Crystal record: DyPtPb (F-43m)

DyPtPb was built from DyAuPb (F-43m) by replacing Au by Pt.

How was it computed?
We optimised the atoms and lattice with plane-wave PBEsol in our DFT code, keeping the symmetry. We then ran the hybrid HSE06 (our DFT code) on the result.

Computing times, on virtual CPUs of a shared AMD EPYC server
Method | k-points | One run
PBEsol (our DFT code) | 9×9×9 | 58 s on 1 CPU
MS-B86bl (VASP) | 9×9×9 | not given
HSE06 (our DFT code) | 7×7×7 | 6.3 min on 4 CPUs
One run is the wall time to compute the 3-atom cell from scratch, at fixed geometry with those k-points, plus any analysis of its bands, orbitals and charges, which differs between methods.

PBEsol: Without U the 4f levels lie too near the Fermi level. HSE06: An open 4f shell can settle in one of several states, which need not be the lowest. HSE06 tends to make a metal's bands too wide and its moments too large, so a GGA is often nearer to measurement. The density of states is a broadened average over interpolated bands, and can be 20% or more from the value at the Fermi level itself. Bulk DyPtPb was computed with parallel spins. At its relaxed geometry under PBEsol, the lower of two antiparallel starts ends about 25 meV per magnetic atom lower, so the moment, gap and stability given are not the ground state's.

What does the calculation predict?
Formation energy (eV/atom): PBEsol gives −0.759
Spin moment per atom (μB): PBEsol gives 1.65, HSE06 gives 1.84
Volume per atom (Å³): PBEsol gives 24.66
Density of states at E_F (states/eV per atom): PBEsol gives 3.56, HSE06 gives 1.83

It has no band gap in PBEsol, and the states at the Fermi level are mainly Dy f. It has none in HSE06 either. All-electron LDA in the program FLEUR disagrees on the density of states at E_F, giving 5.63 states/eV per atom. OFR2 in the program VASP has no result, as it failed a test of convergence.

What is known of its stability?
At 0 K, the machine-learned potential MACE-MPA-0 finds no imaginary vibration in a supercell of 24 atoms.

Where are the atoms?
Cubic, F-43m (No. 216), with a = 6.664 Å
Dy 4a (0, 0, 0)
Pt 4c (1/4, 1/4, 1/4)
Pb 4b (0, 0, 1/2)